Relaxed structures: HgZn3S4

In HgZn3S4, every Zn atom was replaced by Be, Mg or Cd. Each began in the structure of HgZn3S4, and the atoms and the lattice relaxed within its symmetry.

HgCd3S4 (P3m1), relaxed in PBE (VASP):
{"group": "P3m1", "cell": {"a": 4.212, "c": 13.711}, "sites": [["Cd", "1b", "1/3", "2/3", 0.4994], ["Cd", "1c", "2/3", "1/3", 0.2504], ["Cd", "1c", "2/3", "1/3", 0.748], ["Hg", "1b", "1/3", "2/3", 0.0005], ["S", "1b", "1/3", "2/3", 0.1899], ["S", "1b", "1/3", "2/3", 0.6873], ["S", "1c", "2/3", "1/3", 0.4384], ["S", "1c", "2/3", "1/3", 0.9361]]}

HgCd3S4 (P3m1), held on the lattice of HgZn3S4, relaxed in PBE (VASP):
{"group": "P3m1", "cell": {"a": 3.928, "c": 13.027}, "sites": [["Cd", "1b", "1/3", "2/3", 0.5007], ["Cd", "1c", "2/3", "1/3", 0.252], ["Cd", "1c", "2/3", "1/3", 0.749], ["Hg", "1b", "1/3", "2/3", 0.0028], ["S", "1b", "1/3", "2/3", 0.1888], ["S", "1b", "1/3", "2/3", 0.6857], ["S", "1c", "2/3", "1/3", 0.437], ["S", "1c", "2/3", "1/3", 0.9339]]}
